Relaxed structures: TaRu2Al

A uniaxial stress strained TaRu2Al along [100]. Positive strain is tensile. The atoms and the rest of the lattice relaxed, so that the only stress is the imposed one.

TaRu2Al (P4/mmm), -1.5% uniaxial strain along [100], relaxed in PBE (VASP):
{"group": "Pmmm", "cell": {"a": 3.07, "b": 3.13, "c": 6.117}, "sites": [["Al", "1f", 0.5, 0.5, 0], ["Ru", "2q", 0, 0, 0.2447], ["Ta", "1h", 0.5, 0.5, 0.5]]}

TaRu2Al (P4/mmm), -0.75% uniaxial strain along [100], relaxed in PBE (VASP):
{"group": "Pmmm", "cell": {"a": 3.094, "b": 3.123, "c": 6.106}, "sites": [["Al", "1f", 0.5, 0.5, 0], ["Ru", "2q", 0, 0, 0.2449], ["Ta", "1h", 0.5, 0.5, 0.5]]}

TaRu2Al (P4/mmm), +0.75% uniaxial strain along [100], relaxed in PBE (VASP):
{"group": "Pmmm", "cell": {"a": 3.111, "b": 3.14, "c": 6.083}, "sites": [["Al", "1f", 0.5, 0.5, 0], ["Ru", "2q", 0, 0, 0.2452], ["Ta", "1h", 0.5, 0.5, 0.5]]}

TaRu2Al (P4/mmm), +1.5% uniaxial strain along [100], relaxed in PBE (VASP):
{"group": "Pmmm", "cell": {"a": 3.105, "b": 3.164, "c": 6.072}, "sites": [["Al", "1f", 0.5, 0.5, 0], ["Ru", "2q", 0, 0, 0.2453], ["Ta", "1h", 0.5, 0.5, 0.5]]}

TaRu2Al (P4/mmm), +1.5% uniaxial strain along [100], other dimensions held, relaxed in PBE (VASP):
{"group": "Pmmm", "cell": {"a": 3.117, "b": 3.164, "c": 6.094}, "sites": [["Al", "1f", 0.5, 0.5, 0], ["Ru", "2q", 0, 0, 0.2457], ["Ta", "1h", 0.5, 0.5, 0.5]]}
